Relaxed structures: Na2MgC2O6

In Na2MgC2O6, one Na atom in 8 was replaced by Li, Hg or Pb. All runs used one cell of 44 atoms, in which the atoms and the lattice relaxed.

Li substituting for Na in Na2MgC2O6 (R-3), 1 in 8, relaxed in r2SCAN (VASP):
{"group": "R3", "cell": {"a": 9.794, "c": 16.279}, "sites": [["C", "3a", 0, 0, 0.4099], ["C", "3a", 0, 0, 0.5902], ["C", "9b", 0.0043, 0.5036, 0.4102], ["C", "9b", 0.165, 0.3352, 0.926], ["Li", "3a", 0, 0, 0.7576], ["Mg", "3a", 0, 0, 0.0012], ["Mg", "9b", 0.0017, 0.5023, 0.9999], ["Na", "3a", 0, 0, 0.1959], ["Na", "9b", 0.1678, 0.8303, 0.1408], ["Na", "9b", 0.1746, 0.8248, 0.5295], ["O", "9b", 0.0194, 0.7198, 0.7449], ["O", "9b", 0.0216, 0.2114, 0.7437], ["O", "9b", 0.0351, 0.1459, 0.4113], ["O", "9b", 0.0547, 0.3714, 0.9226], ["O", "9b", 0.061, 0.8708, 0.9281], ["O", "9b", 0.1344, 0.6889, 0.923], ["O", "9b", 0.1434, 0.1165, 0.5899], ["O", "9b", 0.1941, 0.4723, 0.7453]]}

Li substituting for Na in Na2MgC2O6 (R-3), 1 in 8, relaxed in PBEsol (VASP):
{"group": "R3", "cell": {"a": 9.831, "c": 16.393}, "sites": [["C", "3a", 0, 0, 0.4095], ["C", "3a", 0, 0, 0.5903], ["C", "9b", 0.0049, 0.5043, 0.4101], ["C", "9b", 0.1653, 0.3353, 0.9264], ["Li", "3a", 0, 0, 0.7546], ["Mg", "3a", 0, 0, 0.0018], ["Mg", "9b", 0.0017, 0.5021, 0.9997], ["Na", "3a", 0, 0, 0.1972], ["Na", "9b", 0.1678, 0.8306, 0.1397], ["Na", "9b", 0.175, 0.8244, 0.5303], ["O", "9b", 0.0186, 0.72, 0.7448], ["O", "9b", 0.0218, 0.2113, 0.7431], ["O", "9b", 0.035, 0.1457, 0.4107], ["O", "9b", 0.0553, 0.3717, 0.9226], ["O", "9b", 0.0612, 0.8707, 0.9293], ["O", "9b", 0.134, 0.6887, 0.9232], ["O", "9b", 0.1434, 0.1162, 0.5901], ["O", "9b", 0.1946, 0.4717, 0.7454]]}

Hg substituting for Na in Na2MgC2O6 (R-3), 1 in 8, spin-polarized, relaxed in r2SCAN (VASP):
{"group": "R3", "cell": {"a": 9.926, "c": 16.422}, "sites": [["C", "3a", 0, 0, 0.4073], ["C", "3a", 0, 0, 0.5889], ["C", "9b", 0.1644, 0.8247, 0.7419], ["C", "9b", 0.1647, 0.828, 0.927], ["Hg", "3a", 0, 0, 0.795], ["Mg", "3a", 0, 0, 0.0023], ["Mg", "9b", 0.0026, 0.4985, 0.9975], ["Na", "3a", 0, 0, 0.1984], ["Na", "9b", 0.0009, 0.5015, 0.1995], ["Na", "9b", 0.0069, 0.5005, 0.8002], ["O", "9b", 0.0174, 0.7246, 0.7435], ["O", "9b", 0.0274, 0.2407, 0.7371], ["O", "9b", 0.0319, 0.1434, 0.4084], ["O", "9b", 0.0548, 0.8601, 0.9351], ["O", "9b", 0.0618, 0.3697, 0.92], ["O", "9b", 0.1304, 0.6841, 0.9222], ["O", "9b", 0.1461, 0.1045, 0.5876], ["O", "9b", 0.1822, 0.0678, 0.0828]]}

Hg substituting for Na in Na2MgC2O6 (R-3), 1 in 8, spin-polarized, relaxed in PBEsol (VASP):
{"group": "R3", "cell": {"a": 9.962, "c": 16.491}, "sites": [["C", "3a", 0, 0, 0.4073], ["C", "3a", 0, 0, 0.5895], ["C", "9b", 0.1657, 0.829, 0.927], ["C", "9b", 0.1658, 0.8264, 0.7415], ["Hg", "3a", 0, 0, 0.7943], ["Mg", "3a", 0, 0, 0.0017], ["Mg", "9b", 0.0021, 0.4996, 0.9976], ["Na", "3a", 0, 0, 0.199], ["Na", "9b", 0.0032, 0.4997, 0.7982], ["Na", "9b", 0.1656, 0.832, 0.5355], ["O", "9b", 0.0196, 0.7251, 0.7424], ["O", "9b", 0.0259, 0.2387, 0.738], ["O", "9b", 0.0353, 0.1442, 0.4085], ["O", "9b", 0.0564, 0.8621, 0.9344], ["O", "9b", 0.0615, 0.3706, 0.9211], ["O", "9b", 0.1304, 0.685, 0.9222], ["O", "9b", 0.1457, 0.1048, 0.5882], ["O", "9b", 0.1829, 0.0648, 0.0816]]}

Pb substituting for Na in Na2MgC2O6 (R-3), 1 in 8, spin-polarized, relaxed in r2SCAN (VASP):
{"group": "R3", "cell": {"a": 9.991, "c": 16.307}, "sites": [["C", "3a", 0, 0, 0.4083], ["C", "3a", 0, 0, 0.6029], ["C", "9b", 0.1575, 0.8228, 0.9258], ["C", "9b", 0.1702, 0.342, 0.7432], ["Mg", "3a", 0, 0, 0.9972], ["Mg", "9b", 0.0065, 0.4976, 0.9961], ["Na", "3a", 0, 0, 0.1981], ["Na", "9b", 0.0043, 0.5022, 0.7954], ["Na", "9b", 0.0245, 0.5092, 0.2067], ["O", "9b", 0.021, 0.2519, 0.7435], ["O", "9b", 0.0231, 0.7401, 0.7427], ["O", "9b", 0.0405, 0.1447, 0.4093], ["O", "9b", 0.0464, 0.8526, 0.9313], ["O", "9b", 0.0669, 0.3664, 0.923], ["O", "9b", 0.1259, 0.6805, 0.9199], ["O", "9b", 0.1517, 0.0873, 0.5886], ["O", "9b", 0.179, 0.0701, 0.0814], ["Pb", "3a", 0, 0, 0.7728]]}

Pb substituting for Na in Na2MgC2O6 (R-3), 1 in 8, spin-polarized, relaxed in PBEsol (VASP):
{"group": "R3", "cell": {"a": 10.019, "c": 16.41}, "sites": [["C", "3a", 0, 0, 0.4073], ["C", "3a", 0, 0, 0.6016], ["C", "9b", 0.1585, 0.8237, 0.9262], ["C", "9b", 0.1704, 0.8293, 0.7433], ["Mg", "3a", 0, 0, 0.9973], ["Mg", "9b", 0.0062, 0.4976, 0.9961], ["Na", "3a", 0, 0, 0.1999], ["Na", "9b", 0.0047, 0.5024, 0.7936], ["Na", "9b", 0.0214, 0.5084, 0.2079], ["O", "9b", 0.0215, 0.2519, 0.7431], ["O", "9b", 0.0216, 0.7407, 0.7432], ["O", "9b", 0.0387, 0.1442, 0.4084], ["O", "9b", 0.0481, 0.8544, 0.9319], ["O", "9b", 0.0666, 0.3673, 0.923], ["O", "9b", 0.1259, 0.681, 0.9205], ["O", "9b", 0.151, 0.0887, 0.5888], ["O", "9b", 0.1796, 0.0726, 0.0814], ["Pb", "3a", 0, 0, 0.7716]]}
